Relaxed structures: MnTiNbAu

In MnTiNbAu, a fraction x of the Mn atoms was replaced by Zr. Every composition used one cell of 12 atoms with 3 of these sites, and the atoms and the lattice relaxed.

MnTiNbAu (Cmm2), spin-polarized, relaxed in r2SCAN:
{"group": "Cmm2", "cell": {"a": 4.618, "b": 4.619, "c": 6.194}, "sites": [["Au", "2b", 0, 0.5, 0.745], ["Mn", "2a", 0, 0, 0.0044], ["Nb", "2b", 0, 0.5, 0.2357], ["Ti", "2a", 0, 0, 0.4974]]}

MnTiNbAu (Cmm2), spin-polarized, relaxed in PBEsol:
{"group": "Cmm2", "cell": {"a": 4.534, "b": 4.535, "c": 6.074}, "sites": [["Au", "2b", 0, 0.5, 0.7465], ["Mn", "2a", 0, 0, 0.0127], ["Nb", "2b", 0, 0.5, 0.2264], ["Ti", "2a", 0, 0, 0.4969]]}

MnTiNbAu (Cmm2), spin-polarized, relaxed in HSE06:
{"group": "Cmm2", "cell": {"a": 4.643, "b": 4.648, "c": 6.271}, "sites": [["Au", "2b", 0, 0.5, 0.2564], ["Mn", "2a", 0, 0, 0.9989], ["Nb", "2b", 0, 0.5, 0.756], ["Ti", "2a", 0, 0, 0.5061]]}

ZrMn2Ti3Nb3Au3 (Cmm2), spin-polarized, relaxed in PBEsol:
{"group": "Cmm2", "cell": {"a": 4.593, "b": 13.841, "c": 6.174}, "sites": [["Au", "2b", 0, 0.5, 0.7339], ["Au", "4e", 0, 0.1754, 0.7457], ["Mn", "4e", 0, 0.3327, 0.0245], ["Nb", "2b", 0, 0.5, 0.2411], ["Nb", "4e", 0, 0.1718, 0.2359], ["Ti", "2a", 0, 0, 0.4793], ["Ti", "4e", 0, 0.3348, 0.4977], ["Zr", "2a", 0, 0, 0.9858]]}

Zr2MnTi3Nb3Au3 (Cmm2), spin-polarized, relaxed in PBEsol:
{"group": "Cmm2", "cell": {"a": 4.661, "b": 13.994, "c": 6.316}, "sites": [["Au", "2a", 0, 0, 0.2685], ["Au", "4e", 0, 0.3402, 0.2618], ["Mn", "2b", 0, 0.5, 0.9575], ["Nb", "2a", 0, 0, 0.7547], ["Nb", "4e", 0, 0.3387, 0.7486], ["Ti", "2b", 0, 0.5, 0.5026], ["Ti", "4e", 0, 0.1686, 0.5171], ["Zr", "4e", 0, 0.1637, 0.0069]]}

ZrTiNbAu (Cmm2), relaxed in r2SCAN:
{"group": "Cmm2", "cell": {"a": 4.748, "b": 4.75, "c": 6.567}, "sites": [["Au", "2b", 0, 0.5, 0.7337], ["Nb", "2b", 0, 0.5, 0.2622], ["Ti", "2a", 0, 0, 0.486], ["Zr", "2a", 0, 0, 0.0007]]}

ZrTiNbAu (Cmm2), relaxed in PBEsol:
{"group": "Cmm2", "cell": {"a": 4.708, "b": 4.71, "c": 6.483}, "sites": [["Au", "2b", 0, 0.5, 0.7338], ["Nb", "2b", 0, 0.5, 0.2621], ["Ti", "2a", 0, 0, 0.4859], ["Zr", "2a", 0, 0, 0.0008]]}

ZrTiNbAu (Cmm2), relaxed in HSE06:
{"group": "Cmm2", "cell": {"a": 4.733, "b": 4.74, "c": 6.582}, "sites": [["Au", "2b", 0, 0.5, 0.7343], ["Nb", "2b", 0, 0.5, 0.2625], ["Ti", "2a", 0, 0, 0.4836], ["Zr", "2a", 0, 0, 0.0022]]}
